Relaxed structures from a DFT study of P on O's site in Y2O3 (Ia-3)

They can include metastable forms and reference structures, such as a clean host or a free molecule. Learned potentials proposed many of the starting structures, and made any amorphous part.

A periodic cell (O95PY64, charge +1), relaxed in r2SCAN:
160
Lattice="-10.6087 -10.6087 0 -10.6087 0 -10.6087 0 -10.6087 -10.6087" pbc="T T T"
O -12.071 -12.003 -20.234
O -14.865 -14.416 -19.866
O -17.27 -16.948 -19.777
Y -12.987 -10.656 -18.671
Y -13.607 -15.907 -18.566
Y -15.916 -13.255 -18.251
Y -10.594 -7.968 -18.217
O -17.267 -14.847 -17.422
O -14.565 -11.664 -17.423
O -16.906 -19.731 -17.321
O -14.883 -17.396 -17.29
O -11.717 -12.148 -17.33
O -9.209 -9.574 -17.317
O -19.538 -17.209 -17.17
O -12.265 -9.314 -17.156
O -14.419 -14.531 -16.977
Y -18.424 -18.746 -16.065
Y -21.087 -15.934 -15.965
Y -10.751 -10.688 -16.04
Y -13.269 -18.216 -15.912
Y -15.889 -15.876 -15.911
Y -10.618 -15.895 -15.909
Y -18.537 -13.597 -15.919
Y -13.309 -12.931 -15.915
P -10.438 -8.111 -15.052
O -14.454 -19.839 -14.871
O -17.36 -17.245 -14.875
O -12.113 -14.525 -14.872
O -9.153 -11.866 -14.876
O -14.416 -9.246 -14.866
O -11.651 -17.397 -14.545
O -16.948 -14.407 -14.525
O -14.881 -12.099 -14.526
O -6.802 -9.5 -14.464
O -14.529 -16.953 -14.416
O -19.811 -14.888 -14.431
O -9.232 -14.817 -14.414
O -12.015 -11.659 -14.446
O -11.556 -6.919 -14.404
Y -15.916 -18.55 -13.608
Y -10.631 -13.242 -13.604
Y -12.918 -15.905 -13.264
Y -2.993 -10.61 -13.269
Y -18.216 -15.911 -13.245
Y -13.599 -10.605 -13.249
Y -8.261 -10.642 -13.215
Y -12.912 -5.293 -13.238
Y -10.606 -18.563 -12.936
Y -15.912 -13.257 -12.904
Y -5.293 -13.269 -12.926
Y -10.64 -7.914 -12.485
O -11.987 -20.17 -12.13
O -9.23 -16.95 -12.132
O -14.534 -14.869 -12.091
O -17.287 -11.648 -12.091
O -6.69 -11.648 -12.141
O -11.661 -14.399 -11.99
O -20.158 -12.117 -11.992
O -9.561 -12.094 -11.985
O -12.017 -9.597 -11.991
O -14.878 -9.114 -11.975
O -4.269 -9.118 -12.009
O -6.339 -6.795 -11.975
O -9.208 -6.283 -11.985
O -11.643 -3.811 -11.987
O -12.106 -17.286 -11.673
O -6.783 -14.529 -11.655
O -3.822 -11.984 -11.654
O -17.402 -14.533 -11.637
O -14.415 -11.985 -11.641
O -9.088 -9.242 -11.645
O -12.155 -6.629 -11.541
Y -7.961 -18.224 -10.635
Y -15.896 -15.905 -10.596
Y -10.616 -15.923 -10.627
Y -13.266 -13.61 -10.599
Y -18.555 -12.908 -10.603
Y -7.959 -12.924 -10.613
Y -10.622 -10.662 -10.55
Y -15.922 -10.614 -10.603
Y -5.311 -10.594 -10.627
Y -2.642 -8.292 -10.632
Y -7.91 -7.58 -10.555
Y -13.255 -2.989 -10.621
Y -13.311 -8.327 -10.546
Y -10.595 -5.234 -10.538
O -9.146 -14.507 -9.619
O -17.414 -9.227 -9.565
O -6.795 -9.227 -9.561
O -14.428 -6.679 -9.553
O -3.796 -6.683 -9.556
O -12.109 -11.999 -9.537
O -9.097 -3.905 -9.527
O -9.574 -17.412 -9.277
O -6.354 -12.098 -9.257
O -1.029 -9.11 -9.274
O -14.863 -14.426 -9.211
O -16.952 -12.101 -9.215
O -3.949 -9.563 -9.167
O -11.643 -9.121 -9.207
O -9.565 -6.791 -9.206
O -11.984 -14.884 -9.11
O -9.227 -11.67 -9.098
O -14.542 -9.574 -9.092
O -6.667 -6.34 -9.087
O -11.99 -4.231 -9.093
O -9.229 -1.018 -9.106
Y -10.617 -13.277 -8.289
Y -5.287 -7.962 -8.296
Y -15.913 -7.94 -8.32
Y -10.6 -2.639 -8.307
Y -8.238 -15.851 -8.062
Y -18.214 -10.612 -7.953
Y -7.612 -10.606 -7.952
Y -12.922 -10.616 -7.92
Y -8.289 -5.294 -7.918
Y -2.975 -5.313 -7.943
Y -10.608 -7.953 -7.59
Y -5.298 -2.658 -7.599
O -14.534 -11.662 -6.771
O -9.227 -9.564 -6.795
O -1.343 -6.361 -6.752
O -11.993 -6.34 -6.795
O -6.68 -4.252 -6.767
O -9.544 -14.412 -6.688
O -11.654 -12.113 -6.67
O -6.341 -9.113 -6.684
O -4.238 -6.82 -6.674
O -9.56 -3.782 -6.667
O -6.799 -11.981 -6.36
O -12.105 -9.235 -6.326
O -9.116 -6.669 -6.325
O -3.802 -3.938 -6.342
O -6.796 -1.373 -6.341
Y -2.657 -7.697 -5.356
Y -13.244 -12.946 -5.294
Y -10.6 -10.618 -5.298
Y -5.308 -10.614 -5.308
Y -7.95 -8.299 -5.301
Y -5.284 -5.309 -5.295
Y -7.959 -2.967 -5.294
Y -5.311 -0.011 -5.298
O -9.107 -11.997 -4.265
O -6.777 -6.678 -4.265
O -1.448 -4 -4.277
O -9.561 -9.122 -3.934
O -6.343 -3.804 -3.928
O -4.26 -1.498 -3.926
O -11.983 -11.685 -3.805
O -6.678 -9.563 -3.813
O -3.859 -6.376 -3.826
Y -10.587 -13.279 -3.005
Y -5.294 -7.96 -3.001
Y -8.292 -10.614 -2.659
Y -7.612 -5.297 -2.662
O -3.904 -4.262 -1.531
O -6.34 -6.788 -1.402
O -9.106 -9.231 -1.07
Y -10.598 -10.597 -0.024
Y -5.288 -5.312 -0.027

A periodic cell (O95PY64, charge +3), relaxed in r2SCAN:
160
Lattice="-10.6087 -10.6087 0 -10.6087 0 -10.6087 0 -10.6087 -10.6087" pbc="T T T"
O -12.122 -11.982 -20.162
O -14.883 -14.436 -19.841
O -17.272 -16.962 -19.724
Y -13.609 -15.911 -18.566
Y -12.974 -10.601 -18.606
Y -15.926 -13.263 -18.227
Y -10.631 -7.926 -18.228
O -17.286 -14.869 -17.401
O -14.557 -11.655 -17.407
O -16.91 -19.713 -17.318
O -14.891 -17.388 -17.298
O -11.71 -12.153 -17.284
O -9.191 -9.518 -17.309
O -12.086 -9.268 -16.966
O -19.728 -17.292 -16.945
O -14.407 -14.525 -16.95
Y -10.59 -10.707 -16.174
Y -18.392 -18.823 -16.056
Y -13.283 -18.227 -15.921
Y -15.904 -15.891 -15.903
Y -10.641 -15.897 -15.927
Y -18.579 -13.593 -15.916
Y -13.339 -12.945 -15.934
O -14.488 -19.835 -14.873
O -17.398 -17.265 -14.885
O -9.188 -11.946 -14.869
O -14.51 -9.213 -14.916
O -12.094 -14.434 -14.826
O -14.925 -12.118 -14.556
O -11.591 -6.81 -14.557
O -11.679 -17.375 -14.546
O -16.967 -14.409 -14.532
O -6.876 -9.525 -14.454
O -14.551 -16.959 -14.41
O -19.856 -14.869 -14.424
O -9.236 -14.865 -14.414
O -12.05 -11.396 -14.358
Y -15.936 -18.553 -13.593
Y -10.532 -13.349 -13.502
P -11.046 -10.464 -13.413
Y -18.219 -15.876 -13.272
Y -12.936 -15.907 -13.255
Y -13.979 -10.597 -13.283
Y -3.002 -10.6 -13.266
Y -12.935 -5.271 -13.287
Y -8.229 -10.771 -13.165
Y -10.622 -18.549 -12.928
Y -15.963 -13.29 -12.891
Y -5.268 -13.285 -12.929
Y -10.607 -7.723 -12.875
O -12.055 -9.582 -12.429
O -12.003 -20.157 -12.105
O -9.24 -16.941 -12.095
O -14.557 -14.867 -12.099
O -6.615 -11.68 -12.094
O -17.305 -11.636 -12.099
O -9.225 -6.281 -12.091
O -11.667 -14.425 -11.965
O -20.198 -12.095 -11.978
O -14.913 -9.092 -11.979
O -4.279 -9.103 -11.995
O -6.375 -6.781 -11.997
O -11.663 -3.822 -11.989
O -9.33 -12.373 -11.874
O -9.173 -9.227 -11.794
O -12.115 -17.278 -11.656
O -6.736 -14.574 -11.653
O -3.791 -11.986 -11.662
O -12.09 -6.718 -11.668
O -17.435 -14.52 -11.645
O -14.477 -11.988 -11.634
Y -7.968 -18.222 -10.614
Y -10.618 -15.928 -10.589
Y -13.284 -13.616 -10.605
Y -18.598 -12.902 -10.612
Y -10.511 -10.751 -10.583
Y -15.967 -10.616 -10.571
Y -5.283 -10.603 -10.605
Y -0.025 -10.589 -10.615
Y -13.299 -8.3 -10.591
Y -2.666 -8.277 -10.619
Y -7.957 -7.605 -10.616
Y -15.895 -5.33 -10.623
Y -10.614 -5.259 -10.579
Y -5.323 -5.301 -10.603
Y -13.272 -2.992 -10.61
Y -7.836 -13.044 -10.506
O -12.073 -11.999 -9.62
O -6.831 -9.231 -9.608
O -14.375 -6.707 -9.579
O -3.837 -6.671 -9.57
O -9.136 -3.908 -9.558
O -9.106 -14.579 -9.525
O -17.418 -9.229 -9.545
O -11.62 -9.16 -9.359
O -9.581 -6.795 -9.255
O -9.563 -17.42 -9.218
O -14.892 -14.413 -9.229
O -16.992 -12.095 -9.219
O -6.296 -12.065 -9.2
O -1.065 -9.104 -9.222
O -12.005 -14.872 -9.108
O -9.22 -11.68 -9.103
O -14.527 -9.562 -9.142
O -3.946 -9.544 -9.116
O -6.713 -6.35 -9.127
O -11.998 -4.26 -9.117
O -9.262 -1.013 -9.071
Y -10.613 -13.296 -8.293
Y -15.891 -7.945 -8.324
Y -5.325 -7.942 -8.309
Y -10.627 -2.665 -8.319
Y -18.22 -10.62 -7.969
Y -12.917 -10.625 -7.988
Y -7.627 -10.592 -7.969
Y -8.318 -5.303 -7.954
Y -3.017 -5.305 -7.958
Y -8.283 -15.924 -7.949
Y -10.632 -7.954 -7.647
Y -5.319 -2.659 -7.614
O -14.559 -11.636 -6.813
O -9.26 -9.549 -6.824
O -1.394 -6.361 -6.798
O -12.008 -6.343 -6.802
O -6.705 -4.257 -6.794
O -9.562 -14.422 -6.683
O -11.673 -12.107 -6.712
O -6.389 -9.1 -6.705
O -4.267 -6.809 -6.683
O -9.584 -3.786 -6.679
O -6.829 -11.983 -6.369
O -12.135 -9.228 -6.403
O -9.161 -6.668 -6.362
O -3.831 -3.92 -6.355
O -6.831 -1.368 -6.338
Y -5.377 -10.59 -5.368
Y -10.617 -15.877 -5.332
Y -13.271 -12.91 -5.32
Y -10.626 -10.606 -5.324
Y -8.002 -8.283 -5.315
Y -2.663 -7.628 -5.315
Y -5.312 -5.297 -5.317
Y -7.962 -3.006 -5.314
Y -5.31 -0.028 -5.304
O -9.137 -11.981 -4.266
O -6.819 -6.665 -4.272
O -1.513 -3.925 -4.272
O -9.598 -9.109 -3.941
O -6.359 -3.801 -3.931
O -4.276 -1.486 -3.94
O -12.004 -11.644 -3.831
O -6.709 -9.557 -3.825
O -3.913 -6.349 -3.83
Y -10.625 -13.247 -2.999
Y -5.36 -7.91 -3.031
Y -8.325 -10.597 -2.659
Y -7.615 -5.3 -2.643
O -3.907 -4.277 -1.498
O -6.36 -6.803 -1.385
O -9.133 -9.22 -1.046

A periodic cell (O95PY64, atomic moments summing to 0.7 μB), relaxed in r2SCAN:
160
Lattice="-10.6087 -10.6087 0 -10.6087 0 -10.6087 0 -10.6087 -10.6087" pbc="T T T"
O -12.081 -11.988 -20.23
O -14.879 -14.414 -19.853
O -17.291 -16.955 -19.759
Y -13.617 -15.905 -18.569
Y -12.972 -10.635 -18.645
Y -15.928 -13.251 -18.245
Y -10.574 -7.994 -18.221
O -9.18 -9.626 -17.509
O -16.856 -19.791 -17.362
O -17.279 -14.855 -17.423
O -11.728 -12.171 -17.361
O -14.567 -11.656 -17.425
O -14.886 -17.405 -17.296
O -19.575 -17.247 -17.128
O -12.195 -9.309 -17.1
O -14.425 -14.53 -16.978
Y -18.382 -18.794 -16.114
Y -10.654 -10.732 -16.093
Y -13.269 -18.22 -15.917
Y -15.893 -15.884 -15.917
Y -10.616 -15.897 -15.915
Y -18.56 -13.616 -15.919
Y -13.297 -12.927 -15.924
Y -10.5 -5.419 -15.86
O -14.435 -19.85 -14.877
O -17.346 -17.269 -14.899
O -12.112 -14.532 -14.879
O -9.118 -11.919 -14.887
O -14.416 -9.247 -14.857
P -10.085 -8.453 -14.879
O -11.647 -17.404 -14.549
O -16.949 -14.422 -14.532
O -14.874 -12.104 -14.535
O -11.993 -11.671 -14.476
O -6.74 -9.536 -14.482
O -14.523 -16.958 -14.423
O -19.807 -14.885 -14.407
O -9.232 -14.838 -14.42
O -11.696 -6.769 -14.361
Y -15.914 -18.568 -13.621
Y -10.62 -13.24 -13.615
Y -18.216 -15.942 -13.253
Y -12.911 -15.912 -13.269
Y -13.571 -10.606 -13.266
Y -8.322 -10.562 -13.258
Y -2.992 -10.615 -13.268
Y -12.938 -5.268 -13.238
Y -10.605 -18.568 -12.935
Y -15.901 -13.274 -12.918
Y -5.323 -13.247 -12.923
Y -10.698 -7.846 -12.501
O -11.983 -20.177 -12.127
O -9.229 -16.957 -12.13
O -14.525 -14.884 -12.095
O -17.279 -11.666 -12.114
O -6.724 -11.611 -12.148
O -11.649 -14.407 -11.996
O -20.155 -12.116 -12.002
O -9.583 -12.064 -12.001
O -12.041 -9.578 -11.979
O -14.881 -9.123 -11.983
O -4.262 -9.115 -12.01
O -6.342 -6.819 -11.981
O -9.216 -6.252 -11.965
O -11.66 -3.779 -11.974
O -12.103 -17.291 -11.673
O -17.389 -14.557 -11.651
O -6.813 -14.517 -11.658
O -14.396 -11.999 -11.662
O -3.841 -11.972 -11.651
O -9.129 -9.209 -11.608
O -12.202 -6.583 -11.495
Y -7.96 -18.229 -10.63
Y -15.889 -15.923 -10.6
Y -10.609 -15.923 -10.626
Y -13.255 -13.62 -10.599
Y -18.55 -12.934 -10.627
Y -7.979 -12.898 -10.628
Y -15.902 -10.632 -10.628
Y -10.63 -10.637 -10.561
Y -5.332 -10.582 -10.633
Y -2.642 -8.3 -10.629
Y -7.934 -7.581 -10.558
Y -13.278 -2.976 -10.614
Y -13.322 -8.319 -10.549
Y -10.614 -5.224 -10.536
O -9.14 -14.506 -9.609
O -17.392 -9.24 -9.604
O -6.801 -9.221 -9.551
O -14.452 -6.673 -9.552
O -12.11 -12.005 -9.535
O -3.79 -6.695 -9.549
O -9.094 -3.918 -9.533
O -9.575 -17.412 -9.275
O -16.924 -12.144 -9.253
O -6.362 -12.095 -9.26
O -1.036 -9.115 -9.271
O -14.845 -14.454 -9.214
O -3.949 -9.569 -9.161
O -11.658 -9.114 -9.2
O -9.575 -6.784 -9.197
O -11.975 -14.896 -9.109
O -9.237 -11.665 -9.098
O -14.539 -9.583 -9.104
O -6.663 -6.345 -9.087
O -12.004 -4.219 -9.085
O -9.209 -1.057 -9.146
Y -10.613 -13.287 -8.276
Y -15.911 -7.95 -8.336
Y -5.279 -7.964 -8.281
Y -10.597 -2.642 -8.323
Y -8.274 -15.867 -8.029
Y -18.175 -10.646 -8.001
Y -7.617 -10.607 -7.953
Y -12.919 -10.621 -7.928
Y -8.289 -5.301 -7.925
Y -2.951 -5.343 -7.924
Y -10.615 -7.952 -7.593
Y -5.283 -2.686 -7.609
O -14.522 -11.686 -6.787
O -9.232 -9.562 -6.798
O -11.999 -6.339 -6.799
O -6.671 -4.275 -6.775
O -9.565 -14.443 -6.666
O -11.647 -12.106 -6.671
O -6.348 -9.116 -6.68
O -4.21 -6.839 -6.654
O -1.32 -6.389 -6.731
O -9.558 -3.785 -6.675
O -6.807 -11.986 -6.356
O -6.78 -1.403 -6.36
O -12.106 -9.235 -6.329
O -9.12 -6.673 -6.327
O -3.792 -3.955 -6.342
Y -13.234 -12.952 -5.297
Y -10.604 -10.616 -5.299
Y -5.305 -10.611 -5.305
Y -7.955 -8.302 -5.301
Y -2.581 -7.683 -5.267
Y -5.276 -5.332 -5.293
Y -7.941 -2.988 -5.299
Y -5.297 -0.037 -5.307
O -9.11 -11.996 -4.271
O -6.793 -6.686 -4.265
O -1.449 -3.964 -4.269
O -9.562 -9.124 -3.934
O -6.339 -3.814 -3.928
O -4.249 -1.512 -3.926
O -11.981 -11.671 -3.808
O -6.682 -9.567 -3.816
O -3.914 -6.361 -3.796
Y -10.594 -13.28 -3.007
Y -5.299 -7.962 -2.997
Y -8.292 -10.62 -2.663
Y -7.612 -5.301 -2.664
O -3.949 -4.228 -1.502
O -6.345 -6.784 -1.393
O -9.107 -9.234 -1.07
Y -10.592 -10.607 -0.02
Y -5.312 -5.294 -0.017

A periodic cell (O95PY64, charge +2, atomic moments summing to 0.6 μB), relaxed in r2SCAN:
160
Lattice="-10.6087 -10.6087 0 -10.6087 0 -10.6087 0 -10.6087 -10.6087" pbc="T T T"
O -12.08 -12.002 -20.217
O -14.867 -14.42 -19.857
O -17.277 -16.952 -19.748
Y -12.991 -10.657 -18.657
Y -13.604 -15.911 -18.563
Y -15.92 -13.261 -18.244
Y -10.614 -7.969 -18.195
O -17.278 -14.856 -17.409
O -14.563 -11.67 -17.417
O -16.886 -19.733 -17.325
O -14.882 -17.4 -17.29
O -11.708 -12.166 -17.33
O -9.197 -9.558 -17.288
O -12.258 -9.336 -17.091
O -19.609 -17.203 -17.044
O -14.42 -14.535 -16.971
Y -18.358 -18.792 -16.066
Y -10.721 -10.756 -16.068
Y -13.265 -18.22 -15.909
Y -15.885 -15.881 -15.907
Y -10.619 -15.899 -15.908
Y -18.532 -13.586 -15.91
Y -13.315 -12.938 -15.908
P -10.475 -8.079 -15.151
O -14.453 -19.842 -14.864
O -17.362 -17.256 -14.873
O -12.112 -14.521 -14.863
O -9.143 -11.876 -14.875
O -14.429 -9.241 -14.871
O -11.651 -17.397 -14.539
O -16.953 -14.407 -14.525
O -14.878 -12.099 -14.526
O -11.997 -11.638 -14.454
O -6.805 -9.505 -14.469
O -14.529 -16.957 -14.411
O -19.838 -14.888 -14.445
O -9.232 -14.822 -14.412
O -11.504 -6.97 -14.448
Y -15.907 -18.549 -13.597
Y -10.628 -13.252 -13.597
Y -18.217 -15.901 -13.256
Y -12.915 -15.91 -13.257
Y -13.608 -10.608 -13.257
Y -2.99 -10.609 -13.258
Y -8.239 -10.672 -13.206
Y -12.937 -5.275 -13.219
Y -10.607 -18.562 -12.927
Y -15.914 -13.255 -12.903
Y -5.292 -13.272 -12.921
Y -10.621 -7.916 -12.503
O -11.988 -20.169 -12.112
O -9.23 -16.951 -12.107
O -14.534 -14.865 -12.095
O -6.678 -11.658 -12.129
O -17.29 -11.647 -12.091
O -11.653 -14.405 -11.98
O -20.167 -12.111 -11.98
O -9.55 -12.105 -11.984
O -11.997 -9.586 -12.035
O -14.871 -9.116 -11.983
O -4.27 -9.118 -11.998
O -6.345 -6.787 -11.984
O -9.214 -6.293 -12.016
O -11.653 -3.811 -11.985
O -12.103 -17.287 -11.658
O -6.782 -14.534 -11.652
O -3.82 -11.988 -11.652
O -9.078 -9.245 -11.677
O -17.411 -14.529 -11.645
O -14.413 -11.983 -11.647
O -12.142 -6.64 -11.582
Y -7.963 -18.226 -10.617
Y -15.904 -15.9 -10.607
Y -10.616 -15.926 -10.611
Y -13.267 -13.607 -10.605
Y -18.556 -12.906 -10.604
Y -7.952 -12.935 -10.601
Y -10.617 -10.661 -10.566
Y -15.919 -10.614 -10.608
Y -5.305 -10.601 -10.616
Y -13.305 -8.327 -10.562
Y -2.646 -8.291 -10.621
Y -7.907 -7.581 -10.566
Y -13.261 -2.988 -10.609
Y -10.595 -5.237 -10.547
O -9.129 -14.523 -9.592
O -12.105 -11.991 -9.553
O -17.407 -9.228 -9.559
O -6.803 -9.23 -9.569
O -14.419 -6.681 -9.563
O -3.809 -6.68 -9.562
O -9.101 -3.909 -9.538
O -9.569 -17.414 -9.225
O -14.869 -14.419 -9.219
O -16.955 -12.096 -9.215
O -6.353 -12.099 -9.249
O -3.951 -9.562 -9.152
O -11.637 -9.119 -9.227
O -1.041 -9.112 -9.239
O -9.567 -6.794 -9.222
O -11.985 -14.877 -9.102
O -9.227 -11.661 -9.112
O -14.532 -9.574 -9.105
O -6.678 -6.336 -9.102
O -11.99 -4.243 -9.101
O -9.233 -1.018 -9.092
Y -10.618 -13.255 -8.31
Y -5.31 -7.96 -8.312
Y -15.893 -7.942 -8.329
Y -10.598 -2.655 -8.316
Y -8.254 -15.872 -8.024
Y -18.21 -10.619 -7.96
Y -7.615 -10.604 -7.952
Y -2.997 -5.299 -7.963
Y -12.918 -10.613 -7.931
Y -8.292 -5.297 -7.924
Y -10.608 -7.953 -7.597
Y -5.301 -2.654 -7.604
O -14.534 -11.657 -6.775
O -9.229 -9.564 -6.793
O -11.992 -6.343 -6.793
O -6.682 -4.251 -6.77
O -9.543 -14.378 -6.703
O -11.656 -12.116 -6.674
O -6.343 -9.113 -6.686
O -4.277 -6.805 -6.692
O -1.379 -6.358 -6.749
O -9.561 -3.783 -6.668
O -6.802 -11.981 -6.358
O -12.105 -9.235 -6.335
O -9.117 -6.669 -6.333
O -3.806 -3.933 -6.343
O -6.796 -1.37 -6.339
Y -10.551 -15.798 -5.414
Y -2.744 -7.682 -5.402
Y -13.256 -12.93 -5.298
Y -10.601 -10.614 -5.298
Y -5.318 -10.616 -5.307
Y -7.954 -8.296 -5.301
Y -5.3 -5.293 -5.293
Y -7.957 -2.974 -5.295
Y -5.295 -0.023 -5.294
O -9.111 -11.995 -4.254
O -6.776 -6.675 -4.257
O -1.478 -3.993 -4.263
O -9.564 -9.119 -3.929
O -6.345 -3.803 -3.924
O -4.262 -1.498 -3.922
O -11.986 -11.682 -3.804
O -6.681 -9.559 -3.809
O -3.843 -6.38 -3.838
Y -10.592 -13.262 -2.988
Y -5.303 -7.96 -2.995
Y -8.296 -10.606 -2.652
Y -7.618 -5.3 -2.652
O -3.912 -4.269 -1.519
O -6.343 -6.793 -1.387
O -9.112 -9.228 -1.053
Y -10.602 -10.593 -0.01
Y -5.3 -5.311 -0.01

A periodic cell (O95PY64, charge +5), relaxed in r2SCAN:
160
Lattice="-10.6087 -10.6087 0 -10.6087 0 -10.6087 0 -10.6087 -10.6087" pbc="T T T"
O -12.15 -11.987 -20.156
O -14.911 -14.436 -19.852
O -17.305 -16.953 -19.738
Y -13.635 -15.912 -18.573
Y -12.976 -10.604 -18.599
Y -15.933 -13.28 -18.217
Y -10.631 -7.937 -18.225
O -17.306 -14.87 -17.408
O -14.562 -11.665 -17.406
O -16.904 -19.723 -17.335
O -14.915 -17.386 -17.296
O -11.705 -12.161 -17.256
O -9.178 -9.518 -17.266
O -19.728 -17.276 -16.971
O -14.427 -14.529 -16.961
O -12.054 -9.3 -16.922
Y -10.555 -10.744 -16.178
Y -18.36 -18.76 -16.115
Y -13.378 -12.961 -15.966
Y -13.306 -18.229 -15.92
Y -15.924 -15.88 -15.904
Y -18.598 -13.589 -15.917
O -14.502 -19.833 -14.865
O -17.403 -17.243 -14.875
O -12.114 -14.468 -14.868
O -14.486 -9.237 -14.908
O -9.157 -11.972 -14.819
O -11.695 -17.385 -14.552
O -11.563 -6.858 -14.567
O -9.227 -14.938 -14.456
O -16.973 -14.39 -14.536
O -14.894 -12.12 -14.548
O -6.87 -9.468 -14.484
O -14.559 -16.945 -14.411
O -19.866 -14.871 -14.434
O -11.961 -11.463 -14.21
Y -10.603 -13.514 -13.668
Y -15.926 -18.52 -13.593
Y -18.223 -15.851 -13.265
Y -13.963 -10.611 -13.264
Y -8.16 -10.627 -13.26
Y -3.027 -10.609 -13.268
P -10.999 -10.546 -13.331
Y -12.951 -5.281 -13.286
Y -12.955 -15.941 -13.246
Y -10.639 -18.571 -12.936
Y -15.968 -13.285 -12.884
Y -5.309 -13.308 -12.943
Y -10.589 -7.704 -12.851
O -10.288 -11.592 -12.367
O -11.954 -9.742 -12.345
O -12.03 -20.17 -12.101
O -9.258 -16.956 -12.106
O -14.524 -14.845 -12.093
O -6.837 -11.739 -12.062
O -17.318 -11.638 -12.095
O -9.232 -6.26 -12.082
O -11.597 -14.419 -11.987
O -20.211 -12.106 -11.971
O -14.895 -9.096 -11.986
O -4.321 -9.119 -11.993
O -6.367 -6.76 -11.997
O -11.694 -3.835 -11.984
O -9.144 -9.186 -11.8
O -12.137 -17.288 -11.659
O -6.8 -14.57 -11.66
O -3.884 -11.993 -11.669
O -12.095 -6.753 -11.677
O -17.425 -14.513 -11.634
O -14.488 -11.98 -11.623
Y -7.99 -18.235 -10.622
Y -10.633 -15.958 -10.593
Y -15.911 -15.892 -10.599
Y -13.261 -13.578 -10.61
Y -18.607 -12.908 -10.608
Y -15.99 -10.617 -10.567
Y -5.303 -10.586 -10.6
Y -0.038 -10.598 -10.616
Y -13.374 -8.256 -10.57
Y -2.678 -8.293 -10.617
Y -7.935 -7.569 -10.606
Y -10.634 -5.256 -10.565
Y -13.302 -2.987 -10.615
Y -7.79 -13.044 -10.447
Y -10.543 -10.485 -10.346
O -9.128 -14.544 -9.575
O -12.056 -11.913 -9.59
O -6.851 -9.24 -9.604
O -14.423 -6.681 -9.584
O -3.834 -6.677 -9.568
O -9.154 -3.917 -9.556
O -17.444 -9.229 -9.548
O -11.715 -9.043 -9.28
O -9.59 -6.812 -9.252
O -9.579 -17.419 -9.222
O -14.863 -14.392 -9.239
O -17.002 -12.097 -9.214
O -6.316 -12.112 -9.214
O -9.181 -11.692 -9.229
O -1.085 -9.111 -9.208
O -11.999 -14.842 -9.122
O -3.971 -9.571 -9.121
O -14.562 -9.549 -9.132
O -6.704 -6.339 -9.126
O -12.028 -4.261 -9.117
O -9.284 -1.016 -9.057
Y -10.637 -13.279 -8.303
Y -15.927 -7.934 -8.329
Y -5.326 -7.935 -8.307
Y -10.641 -2.675 -8.319
Y -8.307 -15.908 -7.969
Y -18.228 -10.631 -7.972
Y -8.316 -5.305 -7.962
Y -3.005 -5.303 -7.965
Y -12.976 -10.609 -7.935
Y -7.62 -10.586 -7.95
Y -10.645 -7.931 -7.607
Y -5.322 -2.672 -7.622
O -9.284 -9.586 -6.864
O -14.576 -11.647 -6.801
O -1.39 -6.375 -6.807
O -12.031 -6.344 -6.807
O -6.705 -4.267 -6.802
O -9.58 -14.41 -6.705
O -11.693 -12.106 -6.708
O -6.392 -9.116 -6.711
O -4.261 -6.821 -6.692
O -9.592 -3.797 -6.678
O -6.832 -11.986 -6.378
O -12.149 -9.228 -6.374
O -9.156 -6.687 -6.369
O -3.833 -3.931 -6.36
O -6.838 -1.371 -6.331
Y -5.38 -10.598 -5.358
Y -10.639 -5.348 -5.358
Y -10.623 -15.875 -5.338
Y -13.284 -12.928 -5.309
Y -10.647 -10.617 -5.309
Y -7.999 -8.305 -5.317
Y -2.662 -7.638 -5.322
Y -5.305 -5.319 -5.328
Y -7.939 -3.029 -5.33
Y -5.304 -0.027 -5.324
O -9.156 -11.986 -4.265
O -6.814 -6.699 -4.291
O -1.526 -3.948 -4.269
O -9.6 -9.111 -3.954
O -6.368 -3.838 -3.932
O -4.317 -1.491 -3.933
O -12.029 -11.662 -3.822
O -6.708 -9.576 -3.83
O -3.908 -6.371 -3.836
Y -10.637 -13.257 -2.991
Y -5.359 -7.93 -3.041
Y -8.336 -10.608 -2.659
Y -7.617 -5.357 -2.663
O -3.944 -4.278 -1.52
O -6.365 -6.82 -1.392
O -9.157 -9.231 -1.052
Y -5.322 -5.327 -0.022
